Crystal record: HfZrMo2N4 (Cm)

This crystal was modelled from HfZrTi2N4 (Pmm2; itself made from ZrN by substitution) by replacing Ti by Mo, then rearranging the Mo and Hf atoms into a pattern of space group Cm.

VASP relaxed the cell in PBEsol, with PBE PAW potentials (N, Zr_sv, Mo_sv, Hf_pv), a 520 eV cutoff, Gaussian smearing of 0.1 eV. A copy was also relaxed with the machine-learned potential PET-OMat-S.

Computing times, on virtual CPUs of a shared server
Method | k-points | One run
PBEsol (VASP) | 6×6×6 | 3.1 min on 6 CPUs
PET-OMat-S | n/a | under 1 s on 1 CPU
One run is the wall time to compute the 16-atom cell from scratch, at fixed geometry with those k-points, plus any analysis of its bands, orbitals and charges, which differs between methods.

The density of states is a broadened average over interpolated bands, and can be 20% or more from the value at the Fermi level itself.

data_HfZrMo2N4
_symmetry_space_group_name_H-M 'Cm'
_symmetry_Int_Tables_number 8
_cell_length_a 5.957
_cell_length_b 11.038
_cell_length_c 5.952
_cell_angle_alpha 90
_cell_angle_beta 119.98
_cell_angle_gamma 90
loop_
_atom_site_label
_atom_site_fract_x
_atom_site_fract_y
_atom_site_fract_z
N1 0.006 0.1219 0.0044
N2 0.4998 0.1237 0.0086
N3 0.4961 0.3731 0.4956
N4 0.4986 0.1239 0.485
Mo1 0.3285 0 0.1642
Hf1 0.8338 0 0.1689
Mo2 0.8344 0 0.6741
Hf2 0.3331 0 0.6635
Zr1 0.1664 0.2503 0.8338
Mo3 0.1682 0.2504 0.3372

At 0 K, PET-OMat-S finds no imaginary vibration at the zone centre.

Method | Formation energy (eV/atom) | Volume per atom (Å³) | Bulk modulus (GPa) | Density of states within 0.4 eV of E_F (states/eV per atom)
PBEsol | −1.237 | 10.60 | n/a | 0.24
PET-OMat-S | −1.041 | 10.90 | 280 | n/a

It has no band gap in PBEsol, and the states at the Fermi level are mainly Mo d.